Computed properties of CoNi2Fe3 (P3m1)

This crystal was derived from CoNi2Cu3 (Cm; itself made from Cu by substitution) by replacing Cu by Fe.

Method
We optimised the atoms and lattice with plane-wave PBEsol in VASP, keeping the symmetry. For comparison we relaxed it with the machine-learned potential PET-OMat-S.

Computing times, on virtual CPUs of a shared server
Method | k-points | One run
PBEsol (VASP) | 10×10×7 | 59 s on 8 CPUs
PET-OMat-S | n/a | under 1 s on 1 CPU
One run is the wall time to compute the 6-atom cell from scratch, at fixed geometry with those k-points, plus any analysis of its bands, orbitals and charges, which differs between methods.

The density of states is a broadened average over interpolated bands, and can be 20% or more from the value at the Fermi level itself. Bulk CoNi2Fe3 was computed with parallel spins. At its relaxed geometry under PBEsol, one antiparallel start ends about 140 meV per magnetic atom higher, and no other order was tried.

Structure
{"space_group": "P3m1 (No. 156)", "abc_angstrom": [3.942, 3.942, 4.846], "angles": [90, 90, 120], "sites": [["Co", "1c", 0.6667, 0.3333, 0.5123], ["Ni", "1c", 0.6667, 0.3333, 0.0129], ["Ni", "1a", 0, 0, 0.8197], ["Fe", "1a", 0, 0, 0.3242], ["Fe", "1b", 0.3333, 0.6667, 0.1636], ["Fe", "1b", 0.3333, 0.6667, 0.6672]]}

Properties
Property | Method and value
Formation energy (eV/atom) | PBEsol gives 0.019, PET-OMat-S gives −0.001
Spin moment per atom (μB) | PBEsol gives 1.77
Volume per atom (Å³) | PBEsol gives 10.87, PET-OMat-S gives 11.32
Bulk modulus (GPa) | PET-OMat-S gives 182
Density of states at E_F (states/eV per atom) | PBEsol gives 0.87

It has no band gap in PBEsol, and the states at the Fermi level are mainly Fe d and Ni d.

Stability
At 0 K, PET-OMat-S finds no imaginary vibration in a supercell of 48 atoms.